Relaxed structures: Tl2AgSb

Hydrostatic pressure was applied to Tl2AgSb. The atoms and the lattice relaxed at each pressure.

Tl2AgSb (Amm2), relaxed in r2SCAN (VASP):
{"group": "Amm2", "cell": {"a": 4.77, "b": 5.941, "c": 8.245}, "sites": [["Ag", "2a", 0, 0, 0.9749], ["Sb", "2b", 0.5, 0, 0.8078], ["Tl", "2a", 0, 0, 0.5306], ["Tl", "2b", 0.5, 0, 0.2063]]}

Tl2AgSb (Amm2), relaxed in PBEsol (VASP):
{"group": "Amm2", "cell": {"a": 4.707, "b": 5.873, "c": 8.0}, "sites": [["Ag", "2a", 0, 0, 0.9801], ["Sb", "2b", 0.5, 0, 0.8064], ["Tl", "2a", 0, 0, 0.5235], ["Tl", "2b", 0.5, 0, 0.2096]]}

Tl2AgSb (Amm2), at 0.5 GPa, relaxed in r2SCAN (VASP):
{"group": "Amm2", "cell": {"a": 4.757, "b": 5.931, "c": 8.143}, "sites": [["Ag", "2a", 0, 0, 0.977], ["Sb", "2b", 0.5, 0, 0.8069], ["Tl", "2a", 0, 0, 0.5275], ["Tl", "2b", 0.5, 0, 0.2082]]}

Tl2AgSb (Amm2), at 0.5 GPa, relaxed in PBEsol (VASP):
{"group": "Amm2", "cell": {"a": 4.695, "b": 5.864, "c": 7.917}, "sites": [["Ag", "2a", 0, 0, 0.9818], ["Sb", "2b", 0.5, 0, 0.8055], ["Tl", "2a", 0, 0, 0.5212], ["Tl", "2b", 0.5, 0, 0.2112]]}

Tl2AgSb (Amm2), at 1 GPa, relaxed in r2SCAN (VASP):
{"group": "Amm2", "cell": {"a": 4.743, "b": 5.921, "c": 8.059}, "sites": [["Ag", "2a", 0, 0, 0.9788], ["Sb", "2b", 0.5, 0, 0.8062], ["Tl", "2a", 0, 0, 0.5249], ["Tl", "2b", 0.5, 0, 0.2097]]}

Tl2AgSb (Amm2), at 1 GPa, relaxed in PBEsol (VASP):
{"group": "Amm2", "cell": {"a": 4.686, "b": 5.853, "c": 7.84}, "sites": [["Ag", "2a", 0, 0, 0.9832], ["Sb", "2b", 0.5, 0, 0.8046], ["Tl", "2a", 0, 0, 0.5192], ["Tl", "2b", 0.5, 0, 0.2126]]}

Tl2AgSb (Amm2), at 2 GPa, relaxed in r2SCAN (VASP):
{"group": "Amm2", "cell": {"a": 4.72, "b": 5.895, "c": 7.925}, "sites": [["Ag", "2a", 0, 0, 0.9817], ["Sb", "2b", 0.5, 0, 0.8046], ["Tl", "2a", 0, 0, 0.5214], ["Tl", "2b", 0.5, 0, 0.2119]]}

Tl2AgSb (Amm2), at 2 GPa, relaxed in PBEsol (VASP):
{"group": "Amm2", "cell": {"a": 4.676, "b": 5.835, "c": 7.689}, "sites": [["Ag", "2a", 0, 0, 0.9857], ["Sb", "2b", 0.5, 0, 0.8025], ["Tl", "2a", 0, 0, 0.516], ["Tl", "2b", 0.5, 0, 0.2153]]}
